Relaxed structures: Bi4Ta2O11

In Bi4Ta2O11, one Ta atom in 4 (site 2 of 2) was replaced by Ge or Ru. All runs used one cell of 34 atoms, in which the atoms and the lattice relaxed.

Ge substituting for Ta (site 2 of 2) in Bi4Ta2O11 (P-1), 1 in 4, spin-polarized, relaxed in HSE06:
34
Lattice="6.5404 -0.0012 0.0234 0.0092 7.5778 -0.0102 0.0752 1.8723 9.6767" pbc="T T T"
Bi 1.672 2.838 0.173
Bi 1.676 6.593 0.171
O 3.904 2.696 0.887
O 4.066 6.745 0.89
O 0.149 0.954 0.983
O 0.638 4.785 1.132
O 1.856 2.519 2.497
O 1.886 6.993 2.559
O 3.444 4.76 2.706
Bi 0.362 0.969 3.046
O 4.306 0.951 2.976
Ta 3.824 2.854 2.98
O 5.698 3.213 3.173
Bi 0.704 4.771 3.195
Ta 3.797 6.65 3.151
O 5.699 6.292 3.337
O 3.327 2.804 4.818
O 3.275 6.653 4.922
O 0.916 3.117 6.446
Bi 5.913 4.672 6.515
O 0.955 6.311 6.569
Bi 6.444 8.319 6.587
Ta 2.802 2.88 6.692
O 3.145 4.764 6.81
Ge 2.823 6.617 6.764
O 2.329 8.461 6.791
O 4.769 2.56 7.189
O 4.703 6.879 7.174
O 5.999 4.651 8.598
O 2.673 2.867 8.74
O 2.711 6.597 8.74
O 6.361 8.426 8.659
Bi 4.894 2.807 9.446
Bi 4.904 6.663 9.41

Ge substituting for Ta (site 2 of 2) in Bi4Ta2O11 (P-1), 1 in 4, spin-polarized, relaxed in PBEsol:
34
Lattice="6.5037 0.0025 -0.0111 0.0136 7.5867 -0.0155 0.0251 1.8679 9.6247" pbc="T T T"
Bi 1.621 2.852 0.137
Bi 1.686 6.638 0.202
O 3.916 2.795 0.864
O 4.017 6.662 0.933
O 0.235 0.934 0.986
O 0.608 4.79 1.12
O 1.859 2.535 2.474
O 1.878 6.978 2.544
O 3.436 4.756 2.723
O 4.338 0.946 2.895
Ta 3.84 2.854 2.931
Bi 0.383 0.986 3.08
Ta 3.831 6.643 3.101
O 5.711 3.216 3.19
Bi 0.805 4.766 3.228
O 5.708 6.285 3.372
O 3.275 2.794 4.758
O 3.24 6.652 4.871
O 0.826 3.127 6.256
Bi 5.759 4.715 6.403
O 0.869 6.322 6.437
Bi 6.292 8.379 6.484
Ta 2.698 2.846 6.618
Ge 2.724 6.616 6.695
O 2.249 8.476 6.69
O 3.065 4.754 6.814
O 4.668 2.547 7.074
O 4.622 6.886 7.102
O 5.992 4.672 8.514
O 6.287 8.481 8.595
O 2.495 2.808 8.672
O 2.594 6.638 8.667
Bi 4.854 2.786 9.366
Bi 4.841 6.638 9.373

Ge substituting for Ta (site 2 of 2) in Bi4Ta2O11 (P-1), 1 in 4, spin-polarized, relaxed in r2SCAN:
34
Lattice="6.5376 0.0036 -0.0132 0.0149 7.5846 -0.0132 0.0225 1.8703 9.6415" pbc="T T T"
Bi 1.645 2.848 0.138
Bi 1.685 6.61 0.164
O 3.936 2.717 0.865
O 4.086 6.742 0.899
O 0.164 0.968 0.992
O 0.606 4.777 1.131
O 1.87 2.527 2.468
O 1.896 6.995 2.541
O 3.462 4.767 2.653
Ta 3.852 2.86 2.945
O 4.327 0.954 2.957
Bi 0.404 0.983 3.069
Ta 3.829 6.653 3.118
O 5.719 3.226 3.192
Bi 0.762 4.775 3.212
O 5.718 6.288 3.359
O 3.292 2.824 4.772
O 3.251 6.638 4.884
O 0.842 3.126 6.352
Bi 5.808 4.7 6.42
O 0.887 6.316 6.505
Bi 6.315 8.343 6.5
Ta 2.716 2.862 6.635
Ge 2.75 6.615 6.714
O 2.286 8.467 6.712
O 3.085 4.762 6.791
O 4.705 2.549 7.109
O 4.648 6.88 7.117
O 5.971 4.658 8.522
O 6.3 8.464 8.591
O 2.594 2.841 8.686
O 2.646 6.615 8.683
Bi 4.855 2.795 9.378
Bi 4.859 6.651 9.382

Ge substituting for Ta (site 2 of 2) in Bi4Ta2O11 (P-1), 1 in 4, spin-polarized, relaxed in r2SCAN+D3(BJ):
34
Lattice="6.5069 0.0049 -0.0398 0.0164 7.5654 -0.0236 -0.0165 1.8523 9.563" pbc="T T T"
Bi 1.621 2.847 0.109
Bi 1.675 6.596 0.156
O 3.94 2.694 0.834
O 4.088 6.74 0.881
O 0.16 0.98 0.992
O 0.584 4.759 1.125
O 1.87 2.525 2.431
O 1.892 6.98 2.515
O 3.464 4.756 2.566
O 4.326 0.952 2.949
Ta 3.854 2.854 2.902
Bi 0.425 0.997 3.069
Ta 3.832 6.631 3.069
O 5.711 3.228 3.18
Bi 0.796 4.767 3.208
O 5.709 6.266 3.351
O 3.263 2.848 4.715
O 3.222 6.576 4.825
O 0.785 3.121 6.222
Bi 5.682 4.666 6.312
O 0.83 6.283 6.418
Bi 6.208 8.281 6.387
Ta 2.63 2.831 6.562
Ge 2.684 6.577 6.639
O 2.241 8.431 6.595
O 3.032 4.736 6.76
O 4.647 2.54 7.019
O 4.585 6.851 7.038
O 5.918 4.634 8.414
O 6.233 8.43 8.479
O 2.516 2.797 8.595
O 2.584 6.608 8.598
Bi 4.804 2.777 9.274
Bi 4.806 6.622 9.305

Ru substituting for Ta (site 2 of 2) in Bi4Ta2O11 (P-1), 1 in 4, spin-polarized, relaxed in HSE06:
34
Lattice="6.5715 0.0064 0.0591 0.0181 7.6226 -0.0235 0.1305 1.8667 9.7888" pbc="T T T"
Bi 1.743 2.879 0.178
Bi 1.664 6.696 0.265
O 0.268 0.871 1.013
O 3.852 3.022 0.968
O 0.629 4.933 1.139
O 3.988 6.415 1.07
O 1.87 2.52 2.58
O 1.87 7.019 2.572
O 4.309 0.942 2.82
Bi 0.376 0.998 3.076
Ta 3.818 2.857 3.077
O 5.718 3.225 3.145
O 3.387 4.751 3.129
Ta 3.832 6.669 3.12
Bi 0.681 4.805 3.219
O 5.7 6.33 3.436
O 3.434 2.608 4.918
O 3.261 6.874 4.933
O 1.022 3.169 6.389
Bi 5.991 4.674 6.629
O 3.335 4.783 6.705
O 1.046 6.333 6.657
Bi 6.36 8.461 6.733
Ta 2.852 2.799 6.781
Ru 2.917 6.616 6.801
O 2.459 8.539 6.983
O 4.865 2.551 7.226
O 4.849 6.933 7.195
O 6.122 4.56 8.697
O 2.698 3.054 8.76
O 2.841 6.503 8.789
O 6.442 8.636 8.79
Bi 5.091 2.784 9.569
Bi 4.951 6.619 9.652

Ru substituting for Ta (site 2 of 2) in Bi4Ta2O11 (P-1), 1 in 4, spin-polarized, relaxed in PBEsol:
34
Lattice="6.5341 0.0014 0.0177 0.0123 7.6166 -0.0052 0.0676 1.8883 9.7002" pbc="T T T"
Bi 1.654 2.847 0.188
Bi 1.677 6.671 0.195
O 3.901 2.95 0.948
O 0.284 0.918 0.994
O 4.018 6.505 1.024
O 0.541 4.855 1.123
O 1.863 2.538 2.542
O 1.871 6.982 2.54
O 4.367 0.941 2.783
Ta 3.841 2.852 3.013
O 3.419 4.75 3.03
Bi 0.384 0.969 3.089
Ta 3.84 6.67 3.082
O 5.72 3.21 3.249
Bi 0.758 4.791 3.23
O 5.704 6.318 3.457
O 3.332 2.589 4.843
O 3.215 6.87 4.873
O 0.906 3.171 6.296
Bi 5.85 4.729 6.507
O 0.916 6.367 6.495
Bi 6.293 8.515 6.607
Ta 2.772 2.858 6.686
O 3.191 4.78 6.664
Ru 2.801 6.668 6.744
O 2.29 8.548 6.902
O 4.751 2.572 7.144
O 4.728 6.938 7.123
O 6.078 4.648 8.603
O 2.58 2.967 8.705
O 2.688 6.562 8.702
O 6.325 8.582 8.696
Bi 4.942 2.818 9.513
Bi 4.935 6.653 9.524

Ru substituting for Ta (site 2 of 2) in Bi4Ta2O11 (P-1), 1 in 4, spin-polarized, relaxed in r2SCAN:
34
Lattice="6.5673 0.0054 0.0208 0.017 7.6352 -0.022 0.0736 1.8717 9.7398" pbc="T T T"
Bi 1.702 2.87 0.168
Bi 1.669 6.697 0.21
O 3.888 2.992 0.943
O 0.273 0.893 1.009
O 4.035 6.46 1.042
O 0.586 4.925 1.136
O 1.881 2.536 2.542
O 1.887 7.019 2.54
O 4.344 0.944 2.792
Ta 3.852 2.861 3.033
Bi 0.421 0.992 3.089
O 3.418 4.76 3.071
Ta 3.861 6.683 3.084
O 5.74 3.234 3.176
Bi 0.735 4.818 3.231
O 5.721 6.338 3.455
O 3.381 2.597 4.864
O 3.229 6.89 4.884
O 0.936 3.171 6.305
Bi 5.899 4.696 6.531
O 0.944 6.346 6.567
Bi 6.28 8.491 6.632
Ta 2.779 2.828 6.713
O 3.241 4.777 6.668
Ru 2.832 6.65 6.755
O 2.35 8.556 6.925
O 4.771 6.942 7.147
O 4.78 2.546 7.172
O 6.084 4.584 8.615
O 2.601 3.02 8.711
O 2.744 6.54 8.739
O 6.381 8.624 8.707
Bi 5.006 2.797 9.525
Bi 4.933 6.635 9.575

Ru substituting for Ta (site 2 of 2) in Bi4Ta2O11 (P-1), 1 in 4, spin-polarized, relaxed in r2SCAN+D3(BJ):
34
Lattice="6.5356 0.0053 -0.002 0.017 7.6162 -0.0242 0.0397 1.864 9.6666" pbc="T T T"
Bi 1.671 2.861 0.159
Bi 1.662 6.678 0.184
O 3.888 2.975 0.923
O 0.277 0.9 1.004
O 4.04 6.449 1.02
O 0.564 4.914 1.134
O 1.876 2.539 2.513
O 1.888 7 2.505
O 4.359 0.941 2.754
Ta 3.854 2.853 2.992
O 3.418 4.748 3.041
Bi 0.441 0.99 3.087
Ta 3.862 6.669 3.05
O 5.731 3.23 3.181
Bi 0.764 4.81 3.229
O 5.709 6.322 3.462
O 3.342 2.562 4.811
O 3.187 6.888 4.831
O 0.882 3.158 6.21
Bi 5.811 4.682 6.435
O 0.887 6.325 6.483
Bi 6.202 8.469 6.535
Ta 2.719 2.821 6.641
O 3.178 4.76 6.595
Ru 2.768 6.636 6.692
O 2.272 8.531 6.868
O 4.715 2.536 7.104
O 4.705 6.92 7.077
O 6.031 4.569 8.519
O 2.535 3.004 8.637
O 6.31 8.588 8.614
O 2.68 6.522 8.664
Bi 4.94 2.789 9.448
Bi 4.899 6.617 9.483
